Relaxed structures: In5Ga3P8

In In5Ga3P8, one In atom in 15 (site 3 of 5) was replaced by Zn, Sn or Pb. All runs used one cell of 48 atoms, in which the atoms and the lattice relaxed.

In5Ga3P8 (started in Cm), relaxed in HSE06:
{"group": "R3m", "cell": {"a": 4.057, "c": 79.792}, "sites": [["Ga", "3a", 0, 0, 0.0011], ["Ga", "3a", 0, 0, 0.3732], ["Ga", "3a", 0, 0, 0.8755], ["In", "3a", 0, 0, 0.1244], ["In", "3a", 0, 0, 0.2499], ["In", "3a", 0, 0, 0.5011], ["In", "3a", 0, 0, 0.6267], ["In", "3a", 0, 0, 0.7476], ["P", "3a", 0, 0, 0.0925], ["P", "3a", 0, 0, 0.2179], ["P", "3a", 0, 0, 0.3434], ["P", "3a", 0, 0, 0.4692], ["P", "3a", 0, 0, 0.5948], ["P", "3a", 0, 0, 0.7156], ["P", "3a", 0, 0, 0.8459], ["P", "3a", 0, 0, 0.9715]]}

Zn substituting for In (site 3 of 5) in In5Ga3P8 (Cm), 1 in 15, relaxed in r2SCAN:
48
Lattice="6.0528 3.4937 0.0001 0 -6.9874 -0.0002 0 2.3283 -26.543" pbc="T T T"
P 0.001 -4.66 -24.276
P 2.018 -1.164 -24.276
P 4.034 2.328 -24.276
In 0 -2.329 -23.339
In 4.035 -2.329 -23.339
In 2.018 1.164 -23.332
P 0 -2.33 -20.806
P 4.035 -2.33 -20.806
P 2.018 1.164 -20.796
In 2.018 -3.49 -19.842
In 4.039 -0.002 -19.842
In 6.049 3.491 -19.842
P 2.018 -3.487 -17.302
P 4.042 -0.005 -17.301
P 6.046 3.489 -17.301
Ga 0.01 -4.664 -16.551
Ga 2.018 -1.154 -16.551
Ga 4.025 2.323 -16.551
P 0.109 -4.722 -14.214
P 2.018 -1.04 -14.214
P 3.926 2.265 -14.214
In 0 -2.329 -13.412
In 4.035 -2.329 -13.412
Zn 2.018 1.164 -13.39
P 2.018 1.164 -10.998
P 0 -2.33 -10.849
P 4.035 -2.33 -10.849
In 2.018 -3.54 -9.963
In 0.04 0.023 -9.963
In 3.995 0.023 -9.963
P 2.018 -3.499 -7.405
P 0.004 0.002 -7.405
P 4.031 0.002 -7.405
In 2.018 -1.167 -6.463
In 6.051 -1.164 -6.464
In 4.037 2.33 -6.464
P 2.018 -1.166 -3.902
P 6.051 -1.164 -3.902
P 4.036 2.33 -3.902
Ga 0 -2.329 -3.178
Ga 4.035 -2.329 -3.178
Ga 2.018 1.165 -3.181
P 0 -2.329 -0.81
P 4.035 -2.329 -0.81
P 2.018 1.165 -0.812
Ga 2.018 -3.493 -0.088
Ga 0.001 0 -0.088
Ga 4.034 0 -0.088

Zn substituting for In (site 3 of 5) in In5Ga3P8 (Cm), 1 in 15, relaxed in PBEsol:
48
Lattice="6.0271 3.4789 0.0002 0 -6.9579 -0.0005 0 2.3175 -26.4284" pbc="T T T"
P 0.002 -4.641 -24.169
P 2.009 -1.16 -24.169
P 4.016 2.317 -24.169
In 0 -2.32 -23.235
In 4.018 -2.32 -23.235
In 2.009 1.158 -23.226
P 0 -2.321 -20.713
P 4.018 -2.321 -20.713
P 2.009 1.158 -20.702
In 2.009 -3.476 -19.751
In 4.022 -0.003 -19.75
In 6.023 3.475 -19.75
P 2.009 -3.473 -17.223
P 4.025 -0.005 -17.222
P 6.02 3.474 -17.222
Ga 0.009 -4.645 -16.479
Ga 2.009 -1.151 -16.479
Ga 4.009 2.313 -16.479
P 0.114 -4.706 -14.146
P 2.009 -1.03 -14.146
P 3.904 2.252 -14.145
In 0 -2.32 -13.355
In 4.018 -2.32 -13.355
Zn 2.009 1.159 -13.329
P 2.009 1.159 -10.959
P 0 -2.32 -10.805
P 4.018 -2.32 -10.805
In 2.009 -3.527 -9.921
In 0.041 0.023 -9.921
In 3.977 0.023 -9.921
P 2.009 -3.484 -7.378
P 0.004 0.002 -7.377
P 4.014 0.002 -7.377
In 2.009 -1.162 -6.438
In 6.025 -1.159 -6.438
In 4.02 2.32 -6.438
P 2.009 -1.161 -3.889
P 6.026 -1.159 -3.889
P 4.019 2.32 -3.889
Ga 0 -2.319 -3.171
Ga 4.018 -2.319 -3.171
Ga 2.009 1.16 -3.174
P 0 -2.319 -0.807
P 4.018 -2.319 -0.807
P 2.009 1.16 -0.809
Ga 2.009 -3.478 -0.092
Ga 0.001 0 -0.092
Ga 4.017 0 -0.092

Zn substituting for In (site 3 of 5) in In5Ga3P8 (Cm), 1 in 15, relaxed in HSE06:
48
Lattice="6.0555 3.4964 0.0001 0 -6.9928 -0.0001 0 2.3306 -26.5647" pbc="T T T"
P 0.001 -4.663 -24.288
P 2.018 -1.165 -24.288
P 4.036 2.33 -24.288
In 0 -2.331 -23.358
In 4.037 -2.331 -23.358
In 2.018 1.165 -23.352
P 0 -2.331 -20.824
P 4.037 -2.331 -20.824
P 2.018 1.165 -20.815
In 2.018 -3.493 -19.875
In 4.04 -0.002 -19.875
In 6.053 3.494 -19.875
P 2.018 -3.49 -17.331
P 4.043 -0.004 -17.33
P 6.05 3.492 -17.33
Ga 0.008 -4.667 -16.583
Ga 2.018 -1.157 -16.582
Ga 4.029 2.326 -16.583
P 0.099 -4.719 -14.235
P 2.018 -1.051 -14.235
P 3.938 2.274 -14.235
In 0 -2.331 -13.404
In 4.037 -2.331 -13.404
Zn 2.018 1.165 -13.368
P 2.018 1.166 -10.98
P 0 -2.331 -10.856
P 4.037 -2.331 -10.856
In 2.018 -3.538 -9.953
In 0.036 0.021 -9.953
In 4.001 0.021 -9.953
P 2.018 -3.499 -7.404
P 0.003 0.002 -7.404
P 4.035 0.002 -7.404
In 2.018 -1.166 -6.469
In 6.055 -1.165 -6.469
In 4.038 2.332 -6.469
P 2.018 -1.166 -3.912
P 6.055 -1.165 -3.912
P 4.038 2.332 -3.912
Ga 0 -2.331 -3.183
Ga 4.037 -2.331 -3.183
Ga 2.018 1.166 -3.185
P 0 -2.331 -0.81
P 4.037 -2.331 -0.81
P 2.018 1.166 -0.812
Ga 2.018 -3.496 -0.085
Ga 0.001 0 -0.085
Ga 4.036 0 -0.085

Sn substituting for In (site 3 of 5) in In5Ga3P8 (Cm), 1 in 15, relaxed in r2SCAN:
48
Lattice="6.104 3.5251 0.0008 0 -7.0501 -0.0015 0 2.3443 -26.5724" pbc="T T T"
P 2.035 -1.181 -24.315
P 6.103 -1.18 -24.315
P 4.07 2.345 -24.314
In 0 -2.356 -23.412
In 4.069 -2.356 -23.412
In 2.035 1.169 -23.416
P 0 -2.356 -20.854
P 4.069 -2.356 -20.854
P 2.035 1.169 -20.86
In 2.035 -3.534 -19.947
In 0.002 -0.005 -19.946
In 4.067 -0.005 -19.946
P 2.035 -3.531 -17.371
P 0.001 -0.004 -17.37
P 4.069 -0.004 -17.37
Ga 0.009 -4.711 -16.716
Ga 2.035 -1.17 -16.716
Ga 4.06 2.339 -16.714
P 2.035 -1.181 -14.316
P 6.103 -1.178 -14.315
P 4.07 2.347 -14.315
In 0 -2.354 -13.355
In 4.069 -2.354 -13.355
Sn 2.035 1.17 -13.38
P 0 -2.351 -10.822
P 4.069 -2.351 -10.822
P 2.035 1.176 -10.815
In 2.035 -3.512 -9.872
In 4.081 -0.008 -9.873
In 6.092 3.517 -9.872
P 2.035 -3.527 -7.345
P 0.002 0.002 -7.345
P 4.068 0.002 -7.345
In 2.035 -1.176 -6.406
In 6.103 -1.175 -6.406
In 4.07 2.351 -6.405
P 0 -4.7 -3.864
P 2.035 -1.175 -3.863
P 4.069 2.35 -3.862
Ga 0 -2.35 -3.159
Ga 4.069 -2.35 -3.159
Ga 2.035 1.175 -3.157
P 0.001 -2.35 -0.793
P 4.069 -2.35 -0.793
P 2.035 1.175 -0.791
Ga 2.035 -3.526 -0.108
Ga 4.07 0 -0.107
Ga 6.103 3.525 -0.106

Sn substituting for In (site 3 of 5) in In5Ga3P8 (Cm), 1 in 15, relaxed in PBEsol:
48
Lattice="6.0792 3.5112 0.0011 0 -7.0224 -0.0021 0 2.3327 -26.4574" pbc="T T T"
P 2.026 -1.179 -24.208
P 6.078 -1.177 -24.208
P 4.054 2.334 -24.207
In 0 -2.349 -23.308
In 4.053 -2.349 -23.308
In 2.026 1.162 -23.313
P 0 -2.348 -20.763
P 4.053 -2.348 -20.763
P 2.026 1.163 -20.769
In 2.026 -3.522 -19.86
In 0.002 -0.007 -19.859
In 4.051 -0.007 -19.859
P 2.026 -3.517 -17.296
P 0 -0.006 -17.295
P 4.053 -0.006 -17.295
Ga 0.01 -4.694 -16.649
Ga 2.026 -1.166 -16.649
Ga 4.043 2.329 -16.647
P 2.026 -1.181 -14.257
P 6.075 -1.172 -14.256
P 4.057 2.339 -14.255
In 0 -2.346 -13.292
In 4.053 -2.346 -13.292
Sn 2.026 1.164 -13.321
P 0 -2.342 -10.772
P 4.053 -2.342 -10.772
P 2.026 1.17 -10.767
In 2.026 -3.499 -9.828
In 4.064 -0.009 -9.829
In 6.068 3.503 -9.828
P 2.026 -3.514 -7.311
P 0.002 0.001 -7.312
P 4.051 0.001 -7.312
In 2.026 -1.172 -6.378
In 6.078 -1.171 -6.378
In 4.054 2.34 -6.377
P 0 -4.682 -3.847
P 2.026 -1.171 -3.846
P 4.053 2.341 -3.845
Ga 0 -2.341 -3.151
Ga 4.053 -2.341 -3.151
Ga 2.026 1.17 -3.149
P 0.001 -2.341 -0.788
P 4.052 -2.341 -0.788
P 2.026 1.17 -0.786
Ga 2.026 -3.512 -0.111
Ga 4.053 0 -0.11
Ga 6.079 3.511 -0.109

Pb substituting for In (site 3 of 5) in In5Ga3P8 (Cm), 1 in 15, relaxed in r2SCAN:
48
Lattice="6.1068 3.5259 0.0004 0 -7.0519 -0.0009 0 2.3473 -26.6662" pbc="T T T"
P 2.036 -1.18 -24.4
P 6.104 -1.177 -24.4
P 4.074 2.349 -24.399
In 0 -2.354 -23.489
In 4.071 -2.354 -23.489
In 2.036 1.172 -23.501
P 2.036 1.172 -20.954
P 0 -2.354 -20.938
P 4.071 -2.354 -20.938
In 2.036 -3.535 -20.028
In 0.005 0 -20.028
In 4.066 0 -20.028
P 2.036 -3.538 -17.46
P 0.008 0.002 -17.46
P 4.063 0.002 -17.46
Ga 2.036 -1.188 -16.788
Ga 6.098 -1.173 -16.787
Ga 4.08 2.353 -16.787
P 2.036 -1.267 -14.408
P 6.03 -1.133 -14.407
P 4.148 2.393 -14.407
In 0 -2.353 -13.409
In 4.071 -2.353 -13.409
Pb 2.036 1.173 -13.419
P 0 -2.351 -10.861
P 4.071 -2.351 -10.861
P 2.036 1.175 -10.735
In 2.036 -3.499 -9.89
In 4.095 -0.014 -9.89
In 6.083 3.512 -9.889
P 2.036 -3.519 -7.352
P 4.078 -0.004 -7.352
P 6.1 3.522 -7.351
In 0.004 -4.704 -6.423
In 2.036 -1.17 -6.424
In 4.067 2.348 -6.423
P 0.002 -4.703 -3.873
P 2.036 -1.173 -3.873
P 4.069 2.349 -3.872
Ga 0 -2.351 -3.162
Ga 4.071 -2.351 -3.162
Ga 2.036 1.175 -3.156
P 0.001 -2.35 -0.796
P 4.07 -2.35 -0.796
P 2.036 1.175 -0.792
Ga 2.036 -3.527 -0.093
Ga 4.073 0 -0.093
Ga 6.105 3.526 -0.092

Pb substituting for In (site 3 of 5) in In5Ga3P8 (Cm), 1 in 15, relaxed in PBEsol:
48
Lattice="6.0829 3.5123 0.0007 0 -7.0246 -0.0013 0 2.3365 -26.5418" pbc="T T T"
P 2.028 -1.177 -24.285
P 6.08 -1.174 -24.285
P 4.058 2.338 -24.284
In 0 -2.346 -23.378
In 4.055 -2.346 -23.378
In 2.028 1.166 -23.391
P 2.028 1.166 -20.855
P 0 -2.346 -20.838
P 4.055 -2.346 -20.838
In 2.028 -3.523 -19.933
In 0.005 -0.002 -19.933
In 4.05 -0.002 -19.933
P 2.028 -3.524 -17.377
P 0.008 0.001 -17.377
P 4.048 0.001 -17.377
Ga 2.028 -1.183 -16.714
Ga 6.075 -1.17 -16.713
Ga 4.063 2.343 -16.713
P 2.028 -1.262 -14.339
P 6.007 -1.13 -14.339
P 4.131 2.383 -14.338
Pb 2.028 1.167 -13.359
In 0 -2.345 -13.34
In 4.055 -2.345 -13.34
P 0 -2.343 -10.806
P 4.055 -2.343 -10.806
P 2.028 1.171 -10.696
In 2.028 -3.487 -9.843
In 4.077 -0.014 -9.843
In 6.061 3.498 -9.842
P 2.028 -3.507 -7.318
P 4.061 -0.004 -7.318
P 6.077 3.509 -7.317
In 0.004 -4.686 -6.393
In 2.028 -1.167 -6.393
In 4.051 2.338 -6.392
P 0.002 -4.685 -3.854
P 2.028 -1.17 -3.855
P 4.054 2.34 -3.853
Ga 0 -2.342 -3.153
Ga 4.055 -2.342 -3.153
Ga 2.028 1.17 -3.147
P 0.001 -2.341 -0.791
P 4.054 -2.341 -0.791
P 2.028 1.17 -0.787
Ga 2.028 -3.514 -0.099
Ga 4.057 0 -0.098
Ga 6.081 3.512 -0.097

Pb substituting for In (site 3 of 5) in In5Ga3P8 (Cm), 1 in 15, relaxed in HSE06:
48
Lattice="6.0957 3.5172 -0.0008 0 -7.0345 0.0016 0 2.3509 -26.7715" pbc="T T T"
P 2.032 -1.169 -24.49
P 6.092 -1.165 -24.491
P 4.067 2.353 -24.491
In 0 -2.338 -23.573
In 4.063 -2.338 -23.573
In 2.032 1.18 -23.592
P 2.032 1.18 -21.052
P 0 -2.338 -21.027
P 4.063 -2.338 -21.027
In 2.032 -3.519 -20.114
In 0.008 0.012 -20.117
In 4.056 0.012 -20.117
P 2.032 -3.524 -17.552
P 0.012 0.013 -17.555
P 4.052 0.013 -17.555
Ga 2.032 -1.177 -16.84
Ga 6.084 -1.16 -16.841
Ga 4.075 2.357 -16.841
P 2.032 -1.241 -14.473
P 6.022 -1.127 -14.473
P 4.137 2.391 -14.474
In 0.003 -2.337 -13.47
In 4.061 -2.337 -13.47
Pb 2.032 1.185 -13.424
P 0.001 -2.346 -10.908
P 4.063 -2.346 -10.908
P 2.032 1.168 -10.707
In 2.032 -3.486 -9.918
In 4.094 -0.018 -9.918
In 6.065 3.499 -9.918
P 2.032 -3.505 -7.374
P 4.078 -0.012 -7.373
P 6.081 3.506 -7.374
In 0.009 -4.698 -6.452
In 2.032 -1.165 -6.454
In 4.054 2.337 -6.453
P 0.004 -4.693 -3.896
P 2.032 -1.17 -3.898
P 4.06 2.341 -3.897
Ga 0 -2.346 -3.177
Ga 4.063 -2.346 -3.177
Ga 2.032 1.171 -3.168
P 0.001 -2.345 -0.804
P 4.063 -2.345 -0.804
P 2.032 1.171 -0.797
Ga 2.032 -3.519 -0.082
Ga 4.066 0 -0.083
Ga 6.093 3.518 -0.084
